Relaxed structures: Au2CdInSn

The amount of Ag in Au2CdInSn was varied, by putting it in place of one In atom (site 2 of 2) in cells of 30 and 20 atoms. In each cell the atoms and the lattice relaxed.

Ag substituting for In (site 2 of 2) in Au2CdInSn (P-6m2), 16.7% Ag, relaxed in PBEsol (Quantum ESPRESSO):
{"group": "P-62m", "cell": {"a": 7.591, "c": 13.369}, "sites": [["Ag", "1a", 0, 0, 0], ["Au", "6i", 0, 0.3389, 0.1016], ["Au", "6i", 0, 0.6676, 0.3951], ["Cd", "6i", 0, 0.6751, 0.178], ["In", "1b", 0, 0, 0.5], ["In", "2c", "1/3", "2/3", 0], ["In", "2d", "1/3", "2/3", 0.5], ["Sn", "6i", 0, 0.3355, 0.3111]]}

Ag substituting for In (site 2 of 2) in Au2CdInSn (P-6m2), 25% Ag, relaxed in PBEsol (Quantum ESPRESSO):
{"group": "P-6m2", "cell": {"a": 4.425, "c": 26.237}, "sites": [["Ag", "1a", 0, 0, 0], ["Au", "2h", "1/3", "2/3", 0.0502], ["Au", "2h", "1/3", "2/3", 0.4479], ["Au", "2i", "2/3", "1/3", 0.1938], ["Au", "2i", "2/3", "1/3", 0.3003], ["Cd", "2i", "2/3", "1/3", 0.0833], ["Cd", "2i", "2/3", "1/3", 0.4094], ["In", "1b", 0, 0, 0.5], ["In", "2g", 0, 0, 0.2481], ["Sn", "2h", "1/3", "2/3", 0.1547], ["Sn", "2h", "1/3", "2/3", 0.3414]]}
